Monoclinic Bi2Se3S from first principles

Bi2Se3S was modelled from SbSe2 (C2/m) by replacing 25% of the Se by S in an ordered pattern, then replacing Sb by Bi.

The geometry is from HSE06+D3 (VASP, 450 eV cutoff) under symmetry constraints. Values from r2SCAN+D3(BJ) (our DFT code) follow a separate relaxation.

Computing times, on virtual CPUs of a shared AMD EPYC server
Method | k-points | One run
HSE06+D3 (VASP) | 3×3×3 | not given
r2SCAN+D3(BJ) (our DFT code) | 7×7×7 | 2.8 min on 4 CPUs
r2SCAN+rVV10+SOC (our DFT code) | 7×7×7 | 3.6 min on 8 CPUs
TASK (VASP) | 7×7×7 | not given
One run is the wall time to compute the 12-atom cell from scratch, at fixed geometry with those k-points, plus any analysis of its bands, orbitals and charges, which differs between methods. Semilocal runs correct the energies, forces and stresses of HSE06+D3 (VASP) for a coarse k-mesh, and a single run's time leaves them out.

Spin-orbit coupling is left out of the properties listed below, though the crystal holds Bi. The formation energy's elemental references include the S8 molecule. HSE06+D3 (VASP): In tests on layered crystals, this functional mostly had a layer's own lattice within 1%, but put the layers 2 to 3% too far apart. The HSE06+D3 k-mesh is coarse, which can put its gap about 0.1 eV off.

Property | Method and value
Band gap (eV) | HSE06+D3 gives 1.46, r2SCAN+D3(BJ) gives 1.06
Formation energy (eV/atom) | r2SCAN+D3(BJ) gives −0.372
Volume per atom (Å³) | HSE06+D3 gives 27.00, r2SCAN+D3(BJ) gives 26.90
Harmonic-mean hole mass (m_e) | r2SCAN+D3(BJ) gives 0.29

r2SCAN+rVV10+SOC in our DFT code disagrees on the band gap, giving 0.62 eV. rVV10 in our DFT code disagrees on the band gap, giving 0.67 eV. The hybrid RS-DDH in our DFT code has no result, as it needs a permittivity, and no sound one was reached.

At 0 K, the machine-learned potential SevenNet-0+D3(BJ) finds almost no stiffness against one strain.

{"space_group": "Cm (No. 8)", "abc_angstrom": [16.54, 4.122, 12.001], "angles": [90, 127.63, 90], "sites": [["S", "2a", 0.8375, 0, 0.1497], ["Se", "2a", 0.1529, 0, 0.8357], ["Se", "2a", 0.7097, 0, 0.3433], ["S", "2a", 0.289, 0, 0.6462], ["Se", "2a", 0.5891, 0, 0.5504], ["Se", "2a", 0.4172, 0, 0.4595], ["Se", "2a", 0.5368, 0, 0.9439], ["Se", "2a", 0.4632, 0, 0.061], ["Bi", "2a", 0.8873, 0, 0.6064], ["Bi", "2a", 0.1138, 0, 0.4007], ["Bi", "2a", 0.8005, 0, 0.9074], ["Bi", "2a", 0.2031, 0, 0.0959]]}